Relaxed structures: WC

One point defect at a time was put into strained WC: B interstitial; N interstitial. The perfect cell has 36 atoms. Its lattice was held, and the atoms relaxed.

WC (P-6m2), under -1.5% of biaxial strain in the (0001) plane, relaxed in PBEsol (VASP):
{"group": "P-6m2", "cell": {"a": 2.858, "c": 2.847}, "sites": [["C", "1e", "2/3", "1/3", 0], ["W", "1b", 0, 0, 0.5]]}

A neutral B interstitial in WC (P-6m2), under -1.5% of biaxial strain in the (0001) plane, 36-atom cell, relaxed in PBEsol (VASP):
{"group": "R3m", "cell": {"a": 8.573, "c": 17.085}, "sites": [["B", "3a", 0, 0, 0.9735], ["C", "9b", 0.2201, 0.1101, 0.474], ["C", "9b", 0.2213, 0.1106, 0.1398], ["C", "9b", 0.2215, 0.1108, 0.3066], ["C", "9b", 0.2218, 0.1109, 0.6401], ["C", "9b", 0.2218, 0.4436, 0.64], ["C", "9b", 0.222, 0.4439, 0.4728], ["W", "9b", 0.1047, 0.5524, 0.7255], ["W", "9b", 0.1051, 0.5526, 0.5544], ["W", "9b", 0.111, 0.222, 0.7233], ["W", "9b", 0.111, 0.5555, 0.8903], ["W", "9b", 0.111, 0.2221, 0.5565], ["W", "9b", 0.1111, 0.5555, 0.0567]]}

A neutral N interstitial in WC (P-6m2), under -1.5% of biaxial strain in the (0001) plane, 36-atom cell, relaxed in PBEsol (VASP):
{"group": "R3m", "cell": {"a": 8.573, "c": 17.085}, "sites": [["C", "3a", 0, 0, 0.0219], ["C", "3a", 0, 0, 0.1843], ["C", "3a", 0, 0, 0.3922], ["C", "3a", 0, 0, 0.5269], ["C", "3a", 0, 0, 0.6899], ["C", "3a", 0, 0, 0.855], ["C", "18c", 0.0035, 0.336, 0.5229], ["C", "18c", 0.0037, 0.3344, 0.0225], ["N", "3a", 0, 0, 0.318], ["W", "9b", 0.2171, 0.4342, 0.1117], ["W", "9b", 0.2177, 0.4354, 0.9338], ["W", "9b", 0.2217, 0.4434, 0.7709], ["W", "9b", 0.222, 0.444, 0.439], ["W", "9b", 0.2221, 0.111, 0.9393], ["W", "9b", 0.2221, 0.4443, 0.2742]]}
